Relaxed structures from a DFT study of Ca on Zr's site in ZrO2 (P42/nmc)

They can include metastable forms and reference structures, such as a clean host or a free molecule. Learned potentials proposed many of the starting structures, and made any amorphous part.

A periodic cell (CaO40Zr19, charge -2), relaxed in r2SCAN:
60
Lattice="3.6008 7.2017 -5.2272 3.6008 7.2017 5.2272 7.2017 -3.6008 -5.2272" pbc="T T T"
O 9.879 2.587 -8.125
O 8.155 4.553 -7.56
Zr 6.34 4.508 -6.504
Zr 9.943 4.519 -6.534
O 6.367 2.678 -5.538
O 9.851 2.723 -5.531
O 6.347 6.336 -5.484
O 9.857 6.32 -5.539
O 13.542 9.842 -5.501
O 8.115 8.136 -5.016
O 8.147 0.889 -4.93
O 4.648 4.499 -4.923
O 8.058 4.514 -4.919
O 11.582 8.116 -4.947
Zr 8.107 -0.948 -3.936
Zr 4.455 2.691 -3.923
Zr 8.098 2.7 -3.914
Zr 4.5 6.305 -3.907
Zr 11.712 6.303 -3.928
Zr 8.1 6.352 -3.938
Zr 8.108 9.897 -3.905
Zr 11.704 9.896 -3.929
O 6.306 -0.765 -2.921
O 6.28 2.661 -2.917
O 9.921 2.735 -2.913
O 6.307 6.212 -2.899
O 9.897 6.169 -2.918
O 6.302 9.992 -2.9
O 9.929 10.033 -2.906
O 2.675 2.71 -2.835
O 4.374 8.1 -2.494
O 8.239 8.115 -2.491
O 4.467 0.933 -2.366
O 8.121 0.97 -2.311
O 8.085 4.421 -2.302
O 4.479 4.47 -2.31
O 11.65 8.067 -2.346
O 8.121 11.736 -2.309
Zr 2.699 0.902 -1.311
Zr 6.29 0.94 -1.34
Zr 2.66 4.495 -1.276
Zr 6.282 4.537 -1.319
Zr 9.912 4.457 -1.335
Ca 6.307 8.102 -1.311
Zr 9.868 8.08 -1.299
Zr 6.316 11.663 -1.322
O 2.659 2.67 -0.258
O 6.276 2.754 -0.278
O 9.961 6.28 -0.311
O 6.306 6.167 -0.131
O 6.308 10.035 -0.13
O 0.894 0.866 0.212
O 4.369 4.5 0.297
O 8.234 4.482 0.293
O 4.418 8.107 0.282
O 8.194 8.094 0.278
Zr 4.542 6.306 1.305
Zr 8.088 6.294 1.301
O 6.321 6.295 2.393
O 4.531 8.074 2.865

A periodic cell (CaO40Zr19), relaxed in r2SCAN:
60
Lattice="3.6008 7.2017 -5.2272 3.6008 7.2017 5.2272 7.2017 -3.6008 -5.2272" pbc="T T T"
O 9.969 2.897 -8.105
O 7.989 4.523 -7.686
Zr 6.219 4.489 -6.565
Zr 9.598 4.55 -6.485
O 6.368 2.686 -5.58
O 9.808 2.72 -5.485
O 6.264 6.286 -5.505
O 9.79 6.379 -5.493
O 13.587 9.828 -5.519
O 8.017 8.146 -5.064
O 8.107 0.938 -5.031
O 4.595 4.415 -5.029
O 8.051 4.535 -5.01
O 11.637 8.166 -5.025
O 4.56 8.078 -4.739
Zr 8.102 -0.813 -4.006
Zr 4.481 2.63 -3.952
Zr 8.091 2.728 -3.955
Zr 4.533 6.172 -4.002
Zr 8.131 6.382 -3.923
Zr 11.782 6.438 -3.905
Zr 8.082 9.87 -3.938
Zr 11.751 9.972 -3.944
O 9.915 9.994 -2.963
O 6.369 -1.113 -2.899
O 6.278 2.698 -2.928
O 9.867 2.72 -2.9
O 9.964 6.211 -2.921
O 6.277 6.308 -2.888
O 6.264 9.891 -2.886
O 2.729 2.648 -2.828
O 8.336 8.092 -2.577
O 4.52 0.821 -2.41
O 8.054 0.892 -2.416
O 4.47 4.529 -2.407
O 8.085 4.522 -2.394
O 11.771 8.138 -2.449
O 8.045 11.716 -2.402
Zr 9.891 4.465 -1.356
Zr 6.281 4.572 -1.358
Zr 9.965 8.084 -1.356
Zr 2.711 0.884 -1.31
Zr 6.282 0.963 -1.322
Zr 2.731 4.534 -1.274
Ca 6.569 8.08 -1.31
Zr 6.23 11.628 -1.335
O 4.427 8.107 -1.132
O 2.623 2.718 -0.292
O 6.262 2.759 -0.319
O 10.033 6.286 -0.341
O 6.326 6.152 -0.1
O 6.274 10.009 -0.117
O 4.385 4.489 0.225
O 8.255 4.486 0.192
O 8.274 8.063 0.242
O 4.419 8.113 0.348
Zr 8.081 6.263 1.288
Zr 4.519 6.198 1.352
O 6.289 6.303 2.39
O 4.518 8.043 2.899

A periodic cell (CaO40Zr19), relaxed in r2SCAN:
60
Lattice="3.6008 7.2017 -5.2272 3.6008 7.2017 5.2272 7.2017 -3.6008 -5.2272" pbc="T T T"
O 9.725 2.605 -8.062
O 8.084 4.503 -7.606
Zr 6.266 4.407 -6.587
Zr 9.908 4.465 -6.573
O 6.293 6.336 -5.552
O 6.308 2.635 -5.508
O 9.898 2.697 -5.489
O 9.867 6.287 -5.53
O 13.465 9.844 -5.496
O 8.11 8.102 -5.119
O 8.135 0.869 -4.962
O 4.581 4.49 -4.998
O 8.061 4.473 -4.997
O 11.594 8.078 -4.967
O 6.28 6.407 -4.068
Zr 8.063 -0.986 -3.957
Zr 4.558 2.651 -4.021
Zr 8.082 2.657 -3.975
Zr 4.173 6.305 -3.991
Zr 8.382 6.295 -4.002
Zr 11.839 6.285 -3.927
Zr 7.993 9.815 -3.948
Zr 11.571 9.854 -3.921
O 6.296 -0.862 -2.886
O 6.299 2.753 -2.859
O 9.829 2.906 -2.902
O 10.031 6.197 -2.857
O 6.248 9.943 -2.879
O 9.808 9.966 -2.858
O 2.815 2.796 -2.805
O 8.177 7.97 -2.558
O 4.508 0.917 -2.465
O 4.372 7.968 -2.547
O 8.103 0.973 -2.356
O 8.037 11.787 -2.36
O 4.595 4.84 -2.318
O 7.954 4.853 -2.323
O 11.653 8.062 -2.344
Zr 6.294 0.892 -1.368
Zr 2.751 1.002 -1.403
Zr 9.898 4.508 -1.373
Zr 2.702 4.525 -1.294
Zr 9.835 8.021 -1.346
Ca 6.269 8.12 -1.296
Zr 6.279 11.634 -1.313
Zr 6.279 4.447 -1.196
O 9.863 6.285 -0.269
O 2.663 2.671 -0.241
O 6.276 2.674 -0.228
O 6.27 6.187 -0.122
O 6.309 10.003 -0.122
O 0.787 0.888 0.121
O 8.158 8.077 0.22
O 4.404 4.447 0.276
O 8.143 4.432 0.25
O 4.402 8.117 0.254
Zr 4.513 6.315 1.291
Zr 8.056 6.261 1.276
O 6.309 6.284 2.447
O 4.586 8.117 2.807

A periodic cell (CaO96Zr47, charge -2), relaxed in r2SCAN:
144
Lattice="0 -7.2017 10.4544 7.2017 -10.8025 0 7.2017 10.8025 0" pbc="T T T"
O 0.914 0.901 0.2
O 4.484 0.897 0.199
O 4.497 -6.292 0.272
O 8.082 -6.309 0.284
O 4.509 -2.692 0.276
O 8.109 -2.707 0.285
O 11.69 -2.708 0.285
O 8.112 0.901 0.283
O 11.688 0.901 0.283
O 4.514 4.493 0.283
O 8.103 4.513 0.271
O 8.092 8.114 0.276
Zr 8.098 -8.138 1.316
Zr 4.498 -4.486 1.309
Zr 8.108 -4.516 1.324
Zr 11.694 -4.516 1.325
Zr 0.897 -0.864 1.312
Zr 4.502 -0.869 1.313
Zr 8.109 -0.905 1.314
Zr 11.691 -0.905 1.314
Zr 4.501 2.661 1.314
Zr 8.105 2.715 1.302
Zr 11.697 2.715 1.303
Zr 8.102 6.319 1.309
O 6.281 -7.996 2.322
O 9.901 -8.019 2.321
O 2.699 -4.508 2.319
O 6.298 -4.5 2.33
O 9.9 -4.492 2.349
O 2.699 -0.98 2.317
O 6.317 -1.005 2.324
O 13.485 -1.004 2.32
O 9.901 2.694 2.333
O 6.317 2.806 2.319
O 6.302 6.303 2.329
O 9.9 -0.893 2.357
O 7.959 -9.902 2.735
O 4.64 0.899 2.735
O 4.477 -6.272 2.884
O 8.1 -6.266 2.914
O 0.901 -2.729 2.908
O 4.499 -2.735 2.91
O 8.122 -2.731 2.902
O 11.679 -2.73 2.901
O 8.087 0.899 2.882
O 11.713 0.899 2.882
O 4.497 4.533 2.912
O 8.122 4.53 2.883
Zr 6.314 -9.905 3.907
Zr 2.699 -6.269 3.922
Zr 6.288 -6.302 3.915
Zr 9.899 -6.344 3.934
Zr 2.7 -2.654 3.929
Zr 6.305 -2.701 3.921
Zr 9.9 -2.735 3.941
Zr 13.497 -2.701 3.919
Ca 2.699 0.901 3.915
Zr 6.285 0.901 3.907
Zr 9.9 0.896 3.93
Zr 6.31 4.502 3.914
O 6.224 -11.698 4.932
O 6.226 -8.109 4.93
O 6.299 -4.502 4.947
O 13.503 -4.501 4.946
O 6.372 -0.894 4.933
O 9.902 -0.921 4.943
O 6.377 2.696 4.929
O 9.899 2.722 4.927
O 2.698 -4.458 4.961
O 9.902 -4.546 4.981
O 9.901 -7.982 5.115
O 2.699 -1.02 5.113
O 4.428 -9.904 5.518
O 7.995 -9.902 5.517
O 4.479 -6.282 5.491
O 7.994 -6.307 5.519
O 11.81 -6.308 5.519
O 0.791 -2.691 5.517
O 4.606 -2.693 5.517
O 8.12 -2.72 5.517
O 11.684 -2.72 5.516
O 4.605 0.9 5.518
O 8.173 0.898 5.518
O 8.118 4.521 5.491
Zr 8.129 -11.691 6.536
Zr 4.503 -8.093 6.514
Zr 8.135 -8.114 6.534
Zr 11.668 -8.113 6.534
Zr 0.89 -4.488 6.524
Zr 4.506 -4.49 6.525
Zr 8.097 -4.516 6.538
Zr 11.704 -4.516 6.536
Zr 4.465 -0.888 6.536
Zr 8.098 -0.905 6.529
Zr 11.703 -0.905 6.527
Zr 8.097 2.709 6.513
O 6.296 -11.709 7.56
O 9.898 -11.668 7.644
O 2.699 -8.096 7.553
O 6.297 -8.096 7.554
O 9.901 -8.129 7.645
O 2.698 -4.503 7.558
O 6.297 -4.498 7.569
O 9.901 -4.497 7.571
O 13.503 -4.498 7.568
O 6.3 -0.905 7.56
O 9.901 -0.908 7.565
O 6.304 2.707 7.556
O 8.111 -13.505 8.126
O 4.5 -9.901 8.119
O 8.1 -9.901 8.132
O 0.892 -6.298 8.08
O 4.504 -6.3 8.081
O 8.113 -6.298 8.122
O 11.688 -6.299 8.123
O 4.486 -2.703 8.126
O 8.096 -2.703 8.125
O 11.705 -2.704 8.125
O 4.498 0.903 8.133
O 8.099 0.901 8.119
Zr 2.698 -9.893 9.148
Zr 6.295 -9.901 9.148
Zr 2.697 -6.3 9.116
Zr 6.293 -6.305 9.126
Zr 13.507 -6.305 9.126
Zr 9.9 -2.691 9.14
Zr 6.303 0.901 9.146
Zr 6.304 -13.5 9.152
Zr 9.899 -9.911 9.177
Zr 9.9 -6.305 9.174
Zr 2.697 -2.703 9.174
Zr 6.294 -2.696 9.151
O 6.286 -15.315 10.17
O 6.3 -11.699 10.171
O 9.899 -11.719 10.221
O 2.701 -8.094 10.163
O 6.315 -8.092 10.17
O 9.9 -8.102 10.215
O 13.484 -8.092 10.17
O 2.696 -4.51 10.173
O 6.314 -4.512 10.169
O 9.901 -4.49 10.177
O 6.298 -0.896 10.172
O 9.901 -0.889 10.171

A periodic cell (CaO96Zr47), relaxed in r2SCAN:
144
Lattice="0 -7.2017 10.4544 7.2017 -10.8025 0 7.2017 10.8025 0" pbc="T T T"
O 0.863 0.915 0.139
O 4.539 0.917 0.139
O 4.519 -2.709 0.226
O 8.082 8.091 0.228
O 4.486 -6.303 0.266
O 8.077 -6.324 0.289
O 8.108 -2.713 0.27
O 11.696 -2.718 0.271
O 8.114 0.886 0.28
O 11.69 0.884 0.281
O 4.523 4.48 0.287
O 8.127 4.501 0.269
Zr 0.596 -0.877 1.245
Zr 4.812 -0.876 1.244
O 2.703 -0.837 1.152
Zr 8.111 -8.156 1.286
Zr 4.474 -4.516 1.265
Zr 8.089 -4.514 1.347
Zr 8.193 -0.921 1.285
Zr 11.621 -0.921 1.282
Zr 4.501 2.651 1.29
Zr 8.103 2.692 1.328
Zr 11.715 2.691 1.328
Zr 8.142 6.289 1.269
Zr 11.73 -4.515 1.35
O 6.33 -8.047 2.342
O 9.904 -7.992 2.331
O 9.908 -4.521 2.334
O 6.221 -4.355 2.331
O 6.287 2.755 2.341
O 6.393 6.436 2.335
O 2.708 -4.417 2.366
O 6.474 -0.965 2.384
O 13.338 -0.967 2.386
O 9.909 -0.897 2.399
O 9.908 2.752 2.356
O 8.001 -10.023 2.702
O 4.613 0.786 2.701
O 4.498 -6.265 2.868
O 8.07 -6.196 2.914
O 8.138 -2.777 2.906
O 11.68 -2.785 2.909
O 1.006 -2.38 2.889
O 4.402 -2.371 2.891
O 8.118 0.97 2.894
O 11.7 0.971 2.894
O 8.12 4.536 2.871
O 4.542 4.596 2.912
Zr 6.333 -9.902 3.906
Zr 2.708 -6.337 3.914
Zr 6.284 -6.318 3.948
Zr 9.907 -6.304 3.896
Zr 6.285 -2.689 3.913
Zr 9.908 -2.747 3.942
Zr 13.531 -2.69 3.915
Zr 6.282 0.9 3.905
Ca 2.706 0.987 3.944
Zr 6.331 4.49 3.947
Zr 2.706 -2.741 4.026
Zr 9.909 0.888 3.959
O 6.241 -8.117 4.948
O 6.255 -4.495 4.946
O 13.556 -4.492 4.95
O 6.37 2.687 4.946
O 6.295 -11.695 4.959
O 2.707 -4.524 4.996
O 9.907 -4.538 5.002
O 2.706 -0.98 5.03
O 6.322 -0.891 4.958
O 9.904 -0.94 4.971
O 9.908 2.701 4.986
O 9.911 -7.92 5.121
O 4.46 -9.923 5.511
O 8.022 -9.872 5.499
O 4.495 -6.315 5.482
O 7.978 -6.29 5.518
O 11.839 -6.289 5.517
O 0.868 -2.717 5.495
O 4.547 -2.717 5.493
O 8.075 -2.721 5.5
O 11.738 -2.719 5.5
O 4.594 0.928 5.498
O 8.154 0.885 5.511
O 8.119 4.488 5.483
Zr 8.143 -11.677 6.488
Zr 4.522 -8.118 6.534
Zr 8.147 -8.092 6.538
Zr 11.683 -8.092 6.535
Zr 0.889 -4.52 6.519
Zr 4.535 -4.521 6.517
Zr 8.11 -4.509 6.532
Zr 11.715 -4.509 6.533
Zr 4.48 -0.876 6.488
Zr 8.09 -0.913 6.524
Zr 11.735 -0.915 6.528
Zr 8.11 2.687 6.536
O 6.331 -11.709 7.569
O 9.912 -11.694 7.605
O 2.713 -8.114 7.641
O 6.312 -8.1 7.58
O 9.915 -8.133 7.647
O 2.712 -4.538 7.573
O 6.318 -4.517 7.58
O 9.911 -4.48 7.59
O 13.507 -4.519 7.579
O 6.292 -0.904 7.57
O 9.912 -0.882 7.582
O 6.316 2.707 7.58
O 0.905 -6.289 8.048
O 4.521 -6.29 8.046
O 8.127 -13.535 8.113
O 4.523 -9.929 8.091
O 8.118 -9.913 8.108
O 8.135 -6.303 8.115
O 11.688 -6.302 8.114
O 4.497 -2.729 8.112
O 8.106 -2.693 8.113
O 11.717 -2.696 8.113
O 4.504 0.888 8.109
O 8.101 0.876 8.094
Zr 2.716 -6.182 9.048
Zr 6.329 -13.512 9.145
Zr 2.715 -10.022 9.084
Zr 6.322 -9.947 9.124
Zr 9.914 -9.933 9.146
Zr 6.311 -6.281 9.111
Zr 13.518 -6.284 9.105
Zr 9.912 -2.76 9.139
Zr 6.294 -2.708 9.144
Zr 6.306 0.852 9.124
Zr 9.914 -6.317 9.165
Zr 2.712 -2.672 9.161
O 2.7 -8.088 10.133
O 6.255 -15.311 10.178
O 6.313 -11.723 10.179
O 9.899 -11.72 10.209
O 6.336 -8.106 10.195
O 9.907 -8.121 10.222
O 13.474 -8.108 10.194
O 2.701 -4.494 10.188
O 6.352 -4.506 10.179
O 9.906 -4.521 10.202
O 6.297 -0.923 10.181
O 9.908 -0.93 10.186

A periodic cell (CaO40Zr19), relaxed in HSE06:
60
Lattice="3.6008 7.2017 -5.2272 3.6008 7.2017 5.2272 7.2017 -3.6008 -5.2272" pbc="T T T"
O 9.717 2.596 -8.081
O 8.084 4.509 -7.589
Zr 6.267 4.406 -6.58
Zr 9.905 4.459 -6.574
O 6.303 2.635 -5.526
O 9.888 2.695 -5.504
O 6.294 6.342 -5.515
O 9.844 6.28 -5.547
O 13.476 9.836 -5.505
O 8.117 8.11 -5.115
O 4.587 4.487 -4.981
O 8.056 4.467 -4.983
O 8.137 0.866 -4.942
O 11.578 8.072 -4.945
O 6.279 6.422 -4.085
Zr 8.06 -0.991 -3.965
Zr 4.56 2.647 -4.025
Zr 8.082 2.656 -3.972
Zr 4.17 6.304 -3.991
Zr 8.382 6.294 -4.006
Zr 7.994 9.816 -3.952
Zr 11.848 6.281 -3.922
Zr 11.564 9.854 -3.923
O 6.298 -0.854 -2.905
O 6.298 2.754 -2.876
O 9.833 2.916 -2.913
O 10.035 6.185 -2.879
O 6.249 9.942 -2.89
O 9.807 9.985 -2.869
O 2.819 2.793 -2.81
O 8.19 7.966 -2.559
O 4.51 0.921 -2.456
O 4.357 7.96 -2.544
O 8.105 0.985 -2.332
O 4.594 4.849 -2.302
O 7.956 4.855 -2.314
O 11.649 8.057 -2.323
O 8.038 11.798 -2.341
Zr 6.293 0.891 -1.366
Zr 2.759 0.999 -1.405
Zr 9.904 4.509 -1.376
Zr 2.701 4.528 -1.291
Zr 9.831 8.018 -1.348
Ca 6.267 8.115 -1.302
Zr 6.28 11.632 -1.311
Zr 6.283 4.452 -1.198
O 2.662 2.665 -0.254
O 9.867 6.286 -0.291
O 6.281 2.679 -0.244
O 6.272 6.173 -0.128
O 6.302 10.013 -0.125
O 0.775 0.889 0.128
O 8.156 8.075 0.225
O 4.397 4.445 0.289
O 8.149 4.43 0.263
O 4.413 8.113 0.259
Zr 4.523 6.315 1.294
Zr 8.056 6.26 1.274
O 6.312 6.29 2.432
O 4.595 8.12 2.818

A periodic cell (CaO40Zr19, charge -2), relaxed in HSE06:
60
Lattice="3.6008 7.2017 -5.2272 3.6008 7.2017 5.2272 7.2017 -3.6008 -5.2272" pbc="T T T"
O 9.879 2.582 -8.142
O 8.156 4.553 -7.547
Zr 6.34 4.511 -6.505
Zr 9.94 4.517 -6.533
O 6.37 2.681 -5.553
O 9.854 6.32 -5.552
O 9.848 2.718 -5.549
O 6.348 6.336 -5.498
O 13.542 9.844 -5.515
O 8.11 8.135 -5.001
O 8.149 0.89 -4.917
O 4.649 4.501 -4.91
O 8.058 4.513 -4.91
O 11.576 8.118 -4.928
Zr 8.104 -0.95 -3.936
Zr 4.455 2.693 -3.922
Zr 8.101 2.703 -3.916
Zr 4.502 6.308 -3.905
Zr 8.097 6.349 -3.936
Zr 11.713 6.299 -3.93
Zr 8.108 9.896 -3.901
Zr 11.705 9.897 -3.927
O 6.304 -0.762 -2.935
O 6.283 2.659 -2.93
O 9.921 2.739 -2.928
O 6.307 6.21 -2.91
O 9.898 6.166 -2.935
O 6.299 9.994 -2.912
O 9.931 10.039 -2.921
O 2.676 2.706 -2.849
O 4.36 8.101 -2.481
O 8.25 8.11 -2.485
O 4.468 0.935 -2.35
O 8.116 0.973 -2.296
O 8.089 4.42 -2.285
O 4.481 4.468 -2.296
O 11.652 8.064 -2.33
O 8.123 11.737 -2.295
Zr 2.695 0.899 -1.312
Zr 6.289 0.938 -1.339
Zr 2.662 4.493 -1.279
Zr 6.284 4.537 -1.32
Zr 9.916 4.458 -1.335
Ca 6.306 8.1 -1.31
Zr 9.869 8.081 -1.302
Zr 6.316 11.668 -1.324
O 2.659 2.669 -0.271
O 6.274 2.754 -0.292
O 9.959 6.281 -0.326
O 6.306 6.153 -0.137
O 6.308 10.049 -0.139
O 0.898 0.866 0.229
O 4.367 4.499 0.312
O 8.242 4.481 0.309
O 4.414 8.105 0.289
O 8.197 8.097 0.29
Zr 4.543 6.308 1.305
Zr 8.087 6.298 1.299
O 6.322 6.298 2.378
O 4.531 8.071 2.876

A periodic cell (CaO40Zr19, charge -1, net moment 1 μB), relaxed in HSE06:
60
Lattice="3.6008 7.2017 -5.2272 3.6008 7.2017 5.2272 7.2017 -3.6008 -5.2272" pbc="T T T"
O 9.874 2.557 -8.143
O 8.173 4.528 -7.577
Zr 6.386 4.485 -6.569
Zr 9.96 4.538 -6.526
O 6.322 2.714 -5.517
O 9.913 2.744 -5.54
O 6.188 6.241 -5.486
O 9.852 6.319 -5.518
O 13.519 9.892 -5.527
O 8.068 4.516 -4.951
O 8.012 8.075 -4.991
O 8.15 0.92 -4.93
O 4.395 4.414 -4.929
O 11.579 8.109 -4.932
Zr 8.118 -0.914 -3.937
Zr 8.109 2.72 -3.932
Zr 8.089 6.317 -3.905
Zr 11.69 6.33 -3.881
Zr 4.481 6.353 -3.895
Zr 8.101 9.869 -3.932
Zr 11.711 9.886 -3.937
Zr 4.506 2.61 -3.825
O 6.314 -0.787 -2.909
O 6.321 2.669 -2.898
O 9.917 2.699 -2.932
O 6.29 6.207 -2.902
O 9.899 6.166 -2.906
O 6.31 10.007 -2.905
O 9.934 10.012 -2.907
O 2.67 2.659 -2.841
O 4.372 8.073 -2.501
O 8.262 8.105 -2.486
O 4.492 0.951 -2.324
O 8.109 0.951 -2.321
O 4.496 4.441 -2.3
O 8.092 4.452 -2.318
O 11.656 8.049 -2.32
O 8.164 11.781 -2.343
Zr 6.349 11.792 -1.439
Zr 2.679 0.873 -1.293
Zr 6.315 0.912 -1.319
Zr 2.692 4.497 -1.277
Zr 6.286 4.522 -1.299
Zr 9.909 4.502 -1.329
Ca 6.33 8.102 -1.324
Zr 9.873 8.115 -1.291
O 2.659 2.674 -0.27
O 6.232 2.718 -0.274
O 9.944 6.299 -0.303
O 6.289 6.162 -0.136
O 6.442 10.156 -0.14
O 0.899 0.897 0.226
O 4.377 4.494 0.304
O 8.19 4.476 0.279
O 8.189 8.083 0.301
O 4.496 8.174 0.272
Zr 4.58 6.323 1.279
Zr 8.114 6.282 1.289
O 6.364 6.33 2.383
O 4.511 8.037 2.874

A periodic cell (CaO40Zr19), relaxed in DD-RSH-CAM:
60
Lattice="3.6008 7.2017 -5.2272 3.6008 7.2017 5.2272 7.2017 -3.6008 -5.2272" pbc="T T T"
O 9.715 2.588 -8.097
O 8.084 4.509 -7.575
Zr 6.265 4.403 -6.58
Zr 9.901 4.456 -6.573
O 9.832 6.279 -5.56
O 6.298 2.635 -5.54
O 9.884 2.695 -5.518
O 6.295 6.342 -5.521
O 13.487 9.837 -5.516
O 8.119 8.114 -5.107
O 4.585 4.486 -4.969
O 8.058 4.464 -4.97
O 8.139 0.866 -4.925
O 11.572 8.073 -4.928
O 6.279 6.419 -4.101
Zr 8.057 -0.99 -3.965
Zr 4.56 2.649 -4.024
Zr 8.085 2.656 -3.97
Zr 4.17 6.305 -3.994
Zr 8.383 6.294 -4.009
Zr 7.992 9.818 -3.954
Zr 11.85 6.281 -3.918
Zr 11.562 9.855 -3.923
O 6.296 -0.849 -2.92
O 6.299 2.75 -2.893
O 9.838 2.917 -2.925
O 10.037 6.182 -2.894
O 6.249 9.941 -2.901
O 9.806 9.994 -2.883
O 2.818 2.786 -2.819
O 8.197 7.965 -2.555
O 4.347 7.959 -2.537
O 4.511 0.925 -2.444
O 8.106 0.988 -2.313
O 4.592 4.843 -2.291
O 7.96 4.85 -2.303
O 11.648 8.055 -2.305
O 8.039 11.799 -2.328
Zr 6.291 0.892 -1.364
Zr 2.763 1.001 -1.405
Zr 9.911 4.511 -1.381
Zr 2.7 4.529 -1.292
Zr 9.829 8.016 -1.347
Ca 6.265 8.12 -1.299
Zr 6.282 11.633 -1.31
Zr 6.285 4.455 -1.198
O 2.667 2.665 -0.267
O 6.284 2.682 -0.258
O 9.87 6.285 -0.307
O 6.272 6.168 -0.134
O 6.299 10.018 -0.13
O 0.771 0.892 0.139
O 8.155 8.074 0.235
O 4.396 4.446 0.302
O 8.148 4.429 0.277
O 4.415 8.113 0.271
Zr 4.527 6.314 1.294
Zr 8.054 6.259 1.273
O 6.313 6.293 2.419
O 4.597 8.121 2.831

A periodic cell (CaO40Zr19, charge -2), relaxed in DD-RSH-CAM:
60
Lattice="3.6008 7.2017 -5.2272 3.6008 7.2017 5.2272 7.2017 -3.6008 -5.2272" pbc="T T T"
O 9.877 2.573 -8.157
O 8.154 4.554 -7.533
Zr 6.341 4.51 -6.501
Zr 9.936 4.518 -6.53
O 6.371 2.682 -5.565
O 9.845 2.719 -5.561
O 9.856 6.322 -5.568
O 6.352 6.334 -5.509
O 13.544 9.845 -5.532
O 8.107 8.136 -4.989
O 8.151 0.889 -4.903
O 4.653 4.502 -4.894
O 8.057 4.513 -4.897
O 11.568 8.12 -4.913
Zr 8.104 -0.948 -3.94
Zr 4.456 2.696 -3.919
Zr 8.1 2.7 -3.917
Zr 4.498 6.306 -3.907
Zr 11.712 6.303 -3.931
Zr 8.103 6.352 -3.941
Zr 8.109 9.895 -3.907
Zr 11.703 9.899 -3.928
O 6.305 -0.756 -2.952
O 2.674 2.701 -2.86
O 6.283 2.657 -2.943
O 9.921 2.742 -2.941
O 6.308 6.211 -2.92
O 9.9 6.161 -2.95
O 6.3 9.994 -2.921
O 9.93 10.046 -2.935
O 4.349 8.101 -2.479
O 8.262 8.11 -2.478
O 4.468 0.938 -2.34
O 8.116 0.975 -2.282
O 8.088 4.42 -2.275
O 4.478 4.469 -2.281
O 11.653 8.063 -2.314
O 8.124 11.736 -2.28
Zr 2.7 0.9 -1.31
Zr 6.289 0.939 -1.341
Zr 2.661 4.492 -1.274
Zr 6.282 4.531 -1.321
Zr 9.913 4.459 -1.337
Ca 6.305 8.101 -1.31
Zr 9.874 8.082 -1.297
Zr 6.316 11.669 -1.324
O 2.654 2.668 -0.284
O 6.272 2.753 -0.307
O 9.959 6.278 -0.34
O 6.308 6.143 -0.141
O 6.308 10.059 -0.142
O 0.902 0.865 0.239
O 4.361 4.498 0.329
O 8.249 4.481 0.322
O 4.415 8.104 0.298
O 8.195 8.097 0.299
Zr 4.543 6.303 1.307
Zr 8.09 6.296 1.302
O 6.322 6.303 2.368
O 4.532 8.067 2.887

A periodic cell (CaO40Zr19, charge -1, net moment 1 μB), relaxed in DD-RSH-CAM:
60
Lattice="3.6008 7.2017 -5.2272 3.6008 7.2017 5.2272 7.2017 -3.6008 -5.2272" pbc="T T T"
O 9.873 2.553 -8.159
O 8.17 4.532 -7.561
Zr 6.381 4.488 -6.562
Zr 9.959 4.536 -6.528
O 9.912 2.742 -5.553
O 6.326 2.715 -5.528
O 6.195 6.251 -5.502
O 9.852 6.319 -5.531
O 13.516 9.899 -5.543
O 8.012 8.078 -4.978
O 8.153 0.919 -4.915
O 4.377 4.405 -4.914
O 8.066 4.516 -4.934
O 11.576 8.108 -4.913
Zr 8.119 -0.916 -3.937
Zr 8.11 2.719 -3.931
Zr 4.48 6.342 -3.905
Zr 8.089 6.319 -3.908
Zr 11.682 6.329 -3.874
Zr 8.104 9.87 -3.931
Zr 11.71 9.887 -3.935
Zr 4.51 2.617 -3.825
O 6.315 -0.783 -2.922
O 2.67 2.659 -2.861
O 6.322 2.667 -2.909
O 9.92 2.698 -2.943
O 6.288 6.198 -2.918
O 9.897 6.163 -2.916
O 6.312 10.01 -2.915
O 9.935 10.018 -2.918
O 4.364 8.066 -2.497
O 8.27 8.103 -2.478
O 4.495 0.959 -2.311
O 8.113 0.954 -2.305
O 4.497 4.437 -2.283
O 8.094 4.45 -2.304
O 11.655 8.046 -2.303
O 8.167 11.786 -2.333
Zr 6.356 11.807 -1.444
Zr 2.682 0.876 -1.294
Zr 6.318 0.911 -1.318
Zr 2.692 4.497 -1.276
Zr 6.287 4.517 -1.299
Zr 9.909 4.508 -1.327
Ca 6.329 8.085 -1.334
Zr 9.873 8.118 -1.286
O 2.657 2.675 -0.283
O 6.233 2.716 -0.286
O 9.943 6.301 -0.313
O 6.434 10.153 -0.165
O 6.288 6.152 -0.144
O 0.901 0.895 0.238
O 4.375 4.493 0.318
O 8.194 4.478 0.295
O 8.188 8.086 0.313
O 4.495 8.174 0.283
Zr 4.584 6.323 1.277
Zr 8.114 6.284 1.291
O 6.364 6.335 2.37
O 4.51 8.039 2.887
